Relaxed structures: ZrNb2MoN4

One point defect at a time was put into ZrNb2MoN4: N vacancy (next to 3 Mo and 3 Nb); Zr vacancy; N interstitial. The perfect cell has 32 atoms. Its lattice was held, and the atoms relaxed.

ZrNb2MoN4 (P3m1), relaxed in r2SCAN:
{"group": "P3m1", "cell": {"a": 2.991, "c": 11.15}, "sites": [["Mo", "1b", "1/3", "2/3", 0.1253], ["N", "1a", 0, 0, 0.0129], ["N", "1a", 0, 0, 0.2491], ["N", "1a", 0, 0, 0.4973], ["N", "1a", 0, 0, 0.743], ["Nb", "1b", "1/3", "2/3", 0.6235], ["Nb", "1c", "2/3", "1/3", 0.3739], ["Zr", "1c", "2/3", "1/3", 0.8751]]}

ZrNb2MoN4 (P3m1), relaxed in PBEsol:
{"group": "P3m1", "cell": {"a": 2.98, "c": 10.992}, "sites": [["Mo", "1b", "1/3", "2/3", 0.1251], ["N", "1a", 0, 0, 0.0121], ["N", "1a", 0, 0, 0.2494], ["N", "1a", 0, 0, 0.4972], ["N", "1a", 0, 0, 0.7435], ["Nb", "1b", "1/3", "2/3", 0.6236], ["Nb", "1c", "2/3", "1/3", 0.3738], ["Zr", "1c", "2/3", "1/3", 0.8753]]}

A neutral N vacancy (next to 3 Mo and 3 Nb) in ZrNb2MoN4 (P3m1), 32-atom cell, relaxed in r2SCAN:
{"group": "P3m1", "cell": {"a": 5.981, "c": 11.15}, "sites": [["Mo", "1c", "2/3", "1/3", 0.1252], ["Mo", "3d", 0.1698, 0.3397, 0.1288], ["N", "1a", 0, 0, 0.0196], ["N", "1a", 0, 0, 0.4965], ["N", "1a", 0, 0, 0.7433], ["N", "3d", 0.0002, 0.5001, 0.7438], ["N", "3d", 0.0015, 0.5007, 0.2472], ["N", "3d", 0.0021, 0.5011, 0.4982], ["N", "3d", 0.505, 0.0099, 0.0104], ["Nb", "1b", "1/3", "2/3", 0.3734], ["Nb", "1c", "2/3", "1/3", 0.6223], ["Nb", "3d", 0.1666, 0.3332, 0.623], ["Nb", "3d", 0.3303, 0.1651, 0.37], ["Zr", "1b", "1/3", "2/3", 0.8782], ["Zr", "3d", 0.3326, 0.1663, 0.876]]}

A neutral N vacancy (next to 3 Mo and 3 Nb) in ZrNb2MoN4 (P3m1), 32-atom cell, relaxed in PBEsol:
{"group": "P3m1", "cell": {"a": 5.96, "c": 10.992}, "sites": [["Mo", "1c", "2/3", "1/3", 0.1255], ["Mo", "3d", 0.1705, 0.341, 0.1279], ["N", "1a", 0, 0, 0.019], ["N", "1a", 0, 0, 0.4957], ["N", "1a", 0, 0, 0.7434], ["N", "3d", 0.0003, 0.5002, 0.7441], ["N", "3d", 0.0016, 0.5008, 0.2478], ["N", "3d", 0.0016, 0.5008, 0.4981], ["N", "3d", 0.505, 0.01, 0.0103], ["Nb", "1b", "1/3", "2/3", 0.3731], ["Nb", "1c", "2/3", "1/3", 0.6224], ["Nb", "3d", 0.1666, 0.3331, 0.6229], ["Nb", "3d", 0.3314, 0.1657, 0.3703], ["Zr", "1b", "1/3", "2/3", 0.8786], ["Zr", "3d", 0.3325, 0.1663, 0.8762]]}

A neutral Zr vacancy in ZrNb2MoN4 (P3m1), 32-atom cell, relaxed in r2SCAN:
{"group": "P3m1", "cell": {"a": 5.981, "c": 11.15}, "sites": [["Mo", "1b", "1/3", "2/3", 0.1296], ["Mo", "3d", 0.3307, 0.1653, 0.1212], ["N", "1c", "2/3", "1/3", 0.0061], ["N", "1c", "2/3", "1/3", 0.2446], ["N", "1c", "2/3", "1/3", 0.4992], ["N", "1c", "2/3", "1/3", 0.7471], ["N", "3d", 0.1654, 0.3308, 0.4986], ["N", "3d", 0.1657, 0.3313, 0.2488], ["N", "3d", 0.1696, 0.3392, 0.7453], ["N", "3d", 0.1715, 0.343, 0.0123], ["Nb", "1a", 0, 0, 0.3748], ["Nb", "1b", "1/3", "2/3", 0.6228], ["Nb", "3d", 0.3317, 0.1659, 0.628], ["Nb", "3d", 0.5, 0, 0.3744], ["Zr", "3d", 0.0118, 0.5059, 0.8715]]}

A neutral Zr vacancy in ZrNb2MoN4 (P3m1), 32-atom cell, relaxed in PBEsol:
{"group": "P3m1", "cell": {"a": 5.96, "c": 10.992}, "sites": [["Mo", "1c", "2/3", "1/3", 0.1299], ["Mo", "3d", 0.1676, 0.3353, 0.1214], ["N", "1a", 0, 0, 0.0063], ["N", "1a", 0, 0, 0.2456], ["N", "1a", 0, 0, 0.499], ["N", "1a", 0, 0, 0.7465], ["N", "3d", 0.0025, 0.5013, 0.4983], ["N", "3d", 0.0028, 0.5014, 0.2493], ["N", "3d", 0.5022, 0.0044, 0.7449], ["N", "3d", 0.5043, 0.0086, 0.0123], ["Nb", "1b", "1/3", "2/3", 0.375], ["Nb", "1c", "2/3", "1/3", 0.6225], ["Nb", "3d", 0.1675, 0.3349, 0.6277], ["Nb", "3d", 0.3333, 0.1667, 0.3744], ["Zr", "3d", 0.3438, 0.1719, 0.8717]]}

A neutral N interstitial in ZrNb2MoN4 (P3m1), 32-atom cell, relaxed in r2SCAN:
33
Lattice="5.9813 0 0 -2.9907 5.18 0 0 0 11.1501" pbc="T T T"
N -0.315 0.616 0.147
N -2.636 4.637 0.147
N 2.978 0.037 0.166
N -1.478 2.625 0.227
N 1.498 2.599 0.166
Mo 1.612 4.41 1.337
Mo 2.977 1.745 1.412
Mo 0.026 1.96 1.561
Mo -1.302 4.26 1.561
N 0.027 0.041 2.761
N 3.051 0.048 2.84
N 1.545 2.656 2.84
N 4.452 2.596 2.893
Nb 1.492 0.887 4.187
Nb 4.482 0.884 4.212
Nb -0.007 3.475 4.228
Nb 2.984 3.477 4.212
N 2.969 0.019 5.576
N 5.969 0.018 5.567
N 1.479 2.6 5.576
N 4.466 2.604 5.583
Nb -0.032 1.73 6.968
Nb 2.958 1.733 6.957
Nb -1.531 4.326 6.968
Nb 1.464 4.324 6.97
N 1.419 2.578 8.288
N 4.459 2.6 8.277
N -0.07 5.158 8.288
N 2.94 5.176 8.297
Zr 4.34 0.887 9.699
Zr 2.916 3.353 9.699
Zr 1.385 0.825 9.757
Zr -0.034 3.459 9.799

A neutral N interstitial in ZrNb2MoN4 (P3m1), 32-atom cell, relaxed in PBEsol:
33
Lattice="5.9601 0 0 -2.98 5.1616 0 0 0 10.992" pbc="T T T"
N -0.312 0.617 0.148
N -2.624 4.621 0.148
N 2.97 0.032 0.157
N -1.477 2.614 0.213
N 1.491 2.594 0.157
Mo 1.599 4.39 1.324
Mo 2.962 1.736 1.373
Mo 0.029 1.955 1.552
Mo -1.294 4.248 1.552
N 0.025 0.04 2.733
N 3.052 0.051 2.799
N 1.548 2.656 2.799
N 4.432 2.584 2.856
Nb 1.488 0.884 4.123
Nb 4.469 0.881 4.154
Nb -0.007 3.462 4.169
Nb 2.976 3.468 4.154
N -0.011 0.019 5.487
N 2.956 0.02 5.495
N 1.474 2.588 5.495
N 4.45 2.595 5.504
Nb -0.036 1.72 6.868
Nb 2.941 1.723 6.857
Nb -1.531 4.308 6.868
Nb 1.454 4.306 6.87
N 1.411 2.566 8.171
N 4.445 2.592 8.16
N -0.075 5.139 8.171
N 2.925 5.155 8.184
Zr 1.387 0.826 9.622
Zr 4.331 0.887 9.556
Zr 2.912 3.346 9.556
Zr -0.035 3.446 9.663
